Trigonal La3Se2SF3 from first principles

La3Se2SF3 was built from YSeF (P-6m2) by replacing 33.3% of the Se by S in an ordered pattern, then replacing Y by La.

The geometry is from r2SCAN (500 eV cutoff) under symmetry constraints. Single-point runs followed with the hybrid HSE06. Values from PBEsol follow a separate relaxation.

Computing times, on virtual CPUs of a shared Intel Xeon server
Method | k-points | One run
r2SCAN | 5×5×5 | 2.9 min on 1 CPU
PBEsol | 5×5×5 | 2 min on 1 CPU
r2SCAN+SOC | 5×5×5 | 2.4 min on 2 CPUs
HSE06 | 3×3×3 | 3.4 min on 1 CPU
DSH+SOC | 3×3×3 | 15 min on 2 CPUs
One run is the wall time to compute the 9-atom cell from scratch, at fixed geometry with those k-points, plus any analysis of its bands, orbitals and charges, which differs between methods. One run of DSH+SOC leaves out the run for its permittivity.

The formation energy's elemental references include the S8 molecule.

The crystal is trigonal (R32). Its primitive cell in JSON:
{"lattice_angstrom": [[-4.1796, 0.0, -4.1488], [2.0898, 3.6197, -4.1488], [2.0898, -3.6197, -4.1488]], "species": ["F", "F", "F", "S", "Se", "Se", "La", "La", "La"], "fractional": [[0.6653, 0.3347, 0.0], [0.0013, 0.6667, 0.332], [0.3333, 0.9987, 0.668], [0.8333, 0.1667, 0.5], [0.1667, 0.5, 0.8334], [0.5, 0.8333, 0.1666], [0.9963, 0.0037, 0.0], [0.3333, 0.3296, 0.337], [0.6704, 0.6667, 0.663]]}

Property | Method and value
Band gap (eV) | r2SCAN gives 1.83, HSE06 gives 2.30, PBEsol gives 1.28
Formation energy (eV/atom) | r2SCAN gives −3.350, PBEsol gives −3.024
Volume per atom (Å³) | r2SCAN gives 20.92, PBEsol gives 20.20
Mean static permittivity | r2SCAN gives 18.3
Bulk modulus (GPa) | PBEsol gives 90
Harmonic-mean electron mass (m_e) | r2SCAN gives 0.413, PBEsol gives 0.351

In r2SCAN the gap is direct; the valence edge is mainly Se p and S p; the conduction edge is mainly La d.

At 0 K, r2SCAN finds no imaginary vibration at the zone centre.